Crystal record: CaLaCu2Pb2 (P-3m1)

This crystal was modelled from CaLaCu2Ge2 (P-3m1) by replacing Ge by Pb.

How was it computed?
Structure relaxed by r2SCAN in our DFT code. Relaxed separately: the hybrid HSE06 (our DFT code) and PBEsol (our DFT code).

Computing times, on virtual CPUs of a shared AMD EPYC server
Method | k-points | One run
r2SCAN (our DFT code) | 11×11×5 | 56 s on 1 CPU
r2SCAN (VASP) | 11×11×5 | not given
PBEsol (our DFT code) | 11×11×5 | 42 s on 1 CPU
r2SCAN+SOC (our DFT code) | 11×11×5 | 71 s on 2 CPUs
HISS (our DFT code) | 9×9×4 | 58 s on 6 CPUs
HSE06 (our DFT code) | 9×9×4 | 57 s on 6 CPUs
One run is the wall time to compute the 6-atom cell from scratch, at fixed geometry with those k-points, plus any analysis of its bands, orbitals and charges, which differs between methods.

A machine-learned potential finds that this structure, once disturbed, distorts and gains at least 18 meV per atom. HSE06 tends to make a metal's bands too wide and its moments too large, so a GGA is often nearer to measurement. The density of states is a broadened average over interpolated bands, and can be 20% or more from the value at the Fermi level itself.

Where are the atoms?
The crystal is trigonal (P-3m1). Its primitive cell in extended XYZ format, in Å:
6
Lattice="4.6405 0 0 -2.3203 4.0188 0 0 0 7.9089" pbc="T T T"
Ca 0 0 0
Cu 0 2.679 1.798
Cu 2.32 1.34 6.111
Pb 0 2.679 5.977
Pb 2.32 1.34 1.932
La 0 0 3.954

What is known of its stability?
At 0 K, PBEsol finds it unstable, with imaginary vibration at the zone centre (down to 29i cm⁻¹), though the hybrid HISS in our DFT code finds no imaginary vibration at the zone centre.

What does the calculation predict?
Property | Method and value
Formation energy (eV/atom) | r2SCAN gives −0.450, HSE06 gives −0.473, PBEsol gives −0.361
Volume per atom (Å³) | r2SCAN gives 24.58, HSE06 gives 24.85, PBEsol gives 23.58
Bulk modulus (GPa) | r2SCAN gives 54, HSE06 gives 51, PBEsol gives 57
Density of states at E_F (states/eV per atom) | r2SCAN gives 0.48, HSE06 gives 0.36, PBEsol gives 0.46
Shear modulus (GPa) | r2SCAN gives 34, HSE06 gives 36, PBEsol gives 37

It has no band gap in r2SCAN. It has none in HISS or HSE06 either. rMS-RPBEl in the program VASP has no result, as its relaxation didn't settle in 14 steps.